Crystal record: Au4Ca4Bi3Sb (P-43m)

Au4Ca4Bi3Sb was modelled from AuSnBi (F-43m) by replacing Sn by Ca, then replacing 25% of the Bi by Sb in an ordered pattern.

The DFT code relaxed the cell in r2SCAN, with the DFT code's soft PAW datasets, plane waves to 500 eV, Gaussian smearing of 0.1 eV. A copy was also relaxed with the hybrid HSE06, PBEsol and the machine-learned potential PET-MAD-S 1.6.

Computing times, on virtual CPUs of a shared AMD EPYC server
Method | k-points | One run
r2SCAN | 5×5×5 | 72 s on 1 CPU
PBEsol | 5×5×5 | 40 s on 1 CPU
HSE06 | 5×5×5 | 86 s on 8 CPUs
PET-MAD-S 1.6 | n/a | under 1 s on 1 CPU
One run is the wall time to compute the 12-atom cell from scratch, at fixed geometry with those k-points, plus any analysis of its bands, orbitals and charges, which differs between methods.

HSE06 tends to make a metal's bands too wide and its moments too large, so a GGA is often nearer to measurement. The density of states is a broadened average over interpolated bands, and can be 20% or more from the value at the Fermi level itself.

{"space_group": "P-43m (No. 215)", "abc_angstrom": [6.87, 6.87, 6.87], "angles": [90, 90, 90], "sites": [["Ca", "1b", 0.5, 0.5, 0.5], ["Ca", "3d", 0, 0, 0.5], ["Au", "4e", 0.2452, 0.2452, 0.7548], ["Sb", "1a", 0, 0, 0], ["Bi", "3c", 0, 0.5, 0.5]]}

Property | r2SCAN | HSE06 | PBEsol | PET-MAD-S 1.6
Formation energy (eV/atom) | −0.836 | −0.797 | −0.761 | −0.831
Volume per atom (Å³) | 27.02 | 27.08 | 26.32 | 27.24
Bulk modulus (GPa) | n/a | 57 | 61 | 56
Density of states within 0.4 eV of E_F (states/eV per atom) | 0.10 | 0.07 | 0.13 | n/a
Shear modulus (GPa) | n/a | 29 | 29 | 26
Debye temperature from elasticity (K) | n/a | 202 | 201 | 194

It has no band gap in r2SCAN. It has none in HSE06 either.

At 0 K, r2SCAN finds no imaginary vibration at the zone centre.